Relaxed structures: Ti6MoWCo4

In Ti6MoWCo4, every Ti atom was replaced by Al, Si, Nb or Ta. Each began in the structure of Ti6MoWCo4, and the atoms and the lattice relaxed within its symmetry.

Al6MoWCo4 (I4/mmm), spin-polarized, relaxed in PBEsol:
{"group": "I4/mmm", "cell": {"a": 3.924, "c": 19.48}, "sites": [["Al", "4d", 0, 0.5, 0.25], ["Al", "8g", 0, 0.5, 0.1015], ["Co", "4e", 0, 0, 0.1746], ["Co", "4e", 0, 0, 0.3253], ["Mo", "2b", 0, 0, 0.5], ["W", "2a", 0, 0, 0]]}

Si6MoWCo4 (I4/mmm), unstable to distortion according to a learned potential, relaxed in PBEsol:
{"group": "I4/mmm", "cell": {"a": 4.053, "c": 16.915}, "sites": [["Co", "4e", 0, 0, 0.1728], ["Co", "4e", 0, 0, 0.327], ["Mo", "2b", 0, 0, 0.5], ["Si", "4d", 0, 0.5, 0.25], ["Si", "8g", 0, 0.5, 0.0953], ["W", "2a", 0, 0, 0]]}

Si6MoWCo4 (I4/mmm), unstable to distortion according to a learned potential, relaxed in HSE06:
{"group": "I4/mmm", "cell": {"a": 4.079, "c": 16.582}, "sites": [["Co", "4e", 0, 0, 0.1727], ["Co", "4e", 0, 0, 0.3267], ["Mo", "2b", 0, 0, 0.5], ["Si", "4d", 0, 0.5, 0.25], ["Si", "8g", 0, 0.5, 0.0944], ["W", "2a", 0, 0, 0]]}

Al6MoWCo4 (I4/mmm), held on the lattice of Ti6MoWCo4, spin-polarized, relaxed in r2SCAN:
{"group": "I4/mmm", "cell": {"a": 4.304, "c": 18.011}, "sites": [["Al", "4d", 0, 0.5, 0.25], ["Al", "8g", 0, 0.5, 0.1], ["Co", "4e", 0, 0, 0.1726], ["Co", "4e", 0, 0, 0.3267], ["Mo", "2b", 0, 0, 0.5], ["W", "2a", 0, 0, 0]]}

Al6MoWCo4 (I4/mmm), held on the lattice of Ti6MoWCo4, spin-polarized, relaxed in PBEsol:
{"group": "I4/mmm", "cell": {"a": 4.28, "c": 17.827}, "sites": [["Al", "4d", 0, 0.5, 0.25], ["Al", "8g", 0, 0.5, 0.0984], ["Co", "4e", 0, 0, 0.1723], ["Co", "4e", 0, 0, 0.3269], ["Mo", "2b", 0, 0, 0.5], ["W", "2a", 0, 0, 0]]}
